Relaxed structures: Ca2Cu4ZnSi3

One point defect at a time was put into Ca2Cu4ZnSi3: Si vacancy (4-fold site); Cu-on-Si antisite (4-fold site); Zn-on-Cu antisite (site 2 of 3). The perfect cell has 30 atoms. Its lattice was held, and the atoms relaxed.

Ca2Cu4ZnSi3 (P-4m2), relaxed in r2SCAN (VASP):
{"group": "P-4m2", "cell": {"a": 4.063, "c": 9.859}, "sites": [["Ca", "2g", 0, 0.5, 0.7551], ["Cu", "1a", 0, 0, 0], ["Cu", "1b", 0.5, 0.5, 0], ["Cu", "2g", 0, 0.5, 0.3661], ["Si", "1d", 0, 0, 0.5], ["Si", "2g", 0, 0.5, 0.1284], ["Zn", "1c", 0.5, 0.5, 0.5]]}

Ca2Cu4ZnSi3 (P-4m2), relaxed in PBEsol (VASP):
{"group": "P-4m2", "cell": {"a": 4.032, "c": 9.827}, "sites": [["Ca", "2g", 0, 0.5, 0.7548], ["Cu", "1a", 0, 0, 0], ["Cu", "1b", 0.5, 0.5, 0], ["Cu", "2g", 0, 0.5, 0.3652], ["Si", "1d", 0, 0, 0.5], ["Si", "2g", 0, 0.5, 0.1287], ["Zn", "1c", 0.5, 0.5, 0.5]]}

A neutral Si vacancy (4-fold site) in Ca2Cu4ZnSi3 (P-4m2), 30-atom cell, relaxed in r2SCAN (VASP):
{"group": "C222", "cell": {"a": 5.746, "b": 17.239, "c": 9.859}, "sites": [["Ca", "4k", 0.25, 0.25, 0.7635], ["Ca", "8l", 0.2472, 0.0833, 0.2496], ["Cu", "2a", 0, 0, 0], ["Cu", "2b", 0, 0.5, 0], ["Cu", "4g", 0, 0.1612, 0], ["Cu", "4g", 0, 0.339, 0], ["Cu", "4k", 0.25, 0.25, 0.3549], ["Cu", "8l", 0.2389, 0.4103, 0.6308], ["Si", "4h", 0, 0.3264, 0.5], ["Si", "4k", 0.25, 0.25, 0.1181], ["Si", "8l", 0.2498, 0.0806, 0.866], ["Zn", "2c", 0, 0.5, 0.5], ["Zn", "4h", 0, 0.1712, 0.5]]}

A neutral Si vacancy (4-fold site) in Ca2Cu4ZnSi3 (P-4m2), 30-atom cell, relaxed in PBEsol (VASP):
{"group": "C222", "cell": {"a": 5.702, "b": 17.107, "c": 9.827}, "sites": [["Ca", "4k", 0.25, 0.25, 0.7631], ["Ca", "8l", 0.2478, 0.0835, 0.2498], ["Cu", "2a", 0, 0, 0], ["Cu", "2b", 0, 0.5, 0], ["Cu", "4g", 0, 0.1609, 0], ["Cu", "4g", 0, 0.3393, 0], ["Cu", "4k", 0.25, 0.25, 0.3539], ["Cu", "8l", 0.2423, 0.4113, 0.6305], ["Si", "4h", 0, 0.3271, 0.5], ["Si", "4k", 0.25, 0.25, 0.1178], ["Si", "8l", 0.2498, 0.0805, 0.8654], ["Zn", "2c", 0, 0.5, 0.5], ["Zn", "4h", 0, 0.1716, 0.5]]}

A neutral Cu-on-Si antisite (4-fold site) in Ca2Cu4ZnSi3 (P-4m2), 30-atom cell, relaxed in r2SCAN (VASP):
{"group": "C222", "cell": {"a": 5.746, "b": 17.239, "c": 9.859}, "sites": [["Ca", "4k", 0.25, 0.25, 0.7589], ["Ca", "8l", 0.2489, 0.0833, 0.2464], ["Cu", "2a", 0, 0, 0], ["Cu", "2b", 0, 0.5, 0], ["Cu", "2d", 0, 0, 0.5], ["Cu", "4g", 0, 0.1644, 0], ["Cu", "4g", 0, 0.3357, 0], ["Cu", "4k", 0.25, 0.25, 0.3617], ["Cu", "8l", 0.2411, 0.413, 0.6331], ["Si", "4h", 0, 0.3286, 0.5], ["Si", "4k", 0.25, 0.25, 0.1243], ["Si", "8l", 0.2499, 0.4179, 0.8692], ["Zn", "2c", 0, 0.5, 0.5], ["Zn", "4h", 0, 0.1664, 0.5]]}

A neutral Cu-on-Si antisite (4-fold site) in Ca2Cu4ZnSi3 (P-4m2), 30-atom cell, relaxed in PBEsol (VASP):
{"group": "C222", "cell": {"a": 5.702, "b": 17.107, "c": 9.827}, "sites": [["Ca", "4k", 0.25, 0.25, 0.7573], ["Ca", "8l", 0.2484, 0.0832, 0.2461], ["Cu", "2a", 0, 0, 0], ["Cu", "2b", 0, 0.5, 0], ["Cu", "2d", 0, 0, 0.5], ["Cu", "4g", 0, 0.1651, 0], ["Cu", "4g", 0, 0.335, 0], ["Cu", "4k", 0.25, 0.25, 0.3625], ["Cu", "8l", 0.241, 0.4135, 0.6354], ["Si", "4h", 0, 0.3297, 0.5], ["Si", "4k", 0.25, 0.25, 0.1259], ["Si", "8l", 0.2498, 0.4176, 0.8701], ["Zn", "2c", 0, 0.5, 0.5], ["Zn", "4h", 0, 0.1652, 0.5]]}

A neutral Zn-on-Cu antisite (site 2 of 3) in Ca2Cu4ZnSi3 (P-4m2), 30-atom cell, relaxed in r2SCAN (VASP):
{"group": "C222", "cell": {"a": 5.746, "b": 17.239, "c": 9.859}, "sites": [["Ca", "4k", 0.25, 0.25, 0.7565], ["Ca", "8l", 0.2486, 0.4167, 0.2479], ["Cu", "2a", 0, 0, 0], ["Cu", "4g", 0, 0.166, 0], ["Cu", "4g", 0, 0.3344, 0], ["Cu", "4k", 0.25, 0.25, 0.3628], ["Cu", "8l", 0.2485, 0.0843, 0.6301], ["Si", "2d", 0, 0, 0.5], ["Si", "4h", 0, 0.3316, 0.5], ["Si", "4k", 0.25, 0.25, 0.1265], ["Si", "8l", 0.243, 0.0852, 0.8656], ["Zn", "2b", 0, 0.5, 0], ["Zn", "2c", 0, 0.5, 0.5], ["Zn", "4h", 0, 0.1694, 0.5]]}

A neutral Zn-on-Cu antisite (site 2 of 3) in Ca2Cu4ZnSi3 (P-4m2), 30-atom cell, relaxed in PBEsol (VASP):
{"group": "C222", "cell": {"a": 5.702, "b": 17.107, "c": 9.827}, "sites": [["Ca", "4k", 0.25, 0.25, 0.7561], ["Ca", "8l", 0.2483, 0.4167, 0.2481], ["Cu", "2a", 0, 0, 0], ["Cu", "4g", 0, 0.1661, 0], ["Cu", "4g", 0, 0.3345, 0], ["Cu", "4k", 0.25, 0.25, 0.3621], ["Cu", "8l", 0.2486, 0.0842, 0.6309], ["Si", "2d", 0, 0, 0.5], ["Si", "4h", 0, 0.3317, 0.5], ["Si", "4k", 0.25, 0.25, 0.1268], ["Si", "8l", 0.2427, 0.0853, 0.8654], ["Zn", "2b", 0, 0.5, 0], ["Zn", "2c", 0, 0.5, 0.5], ["Zn", "4h", 0, 0.1692, 0.5]]}
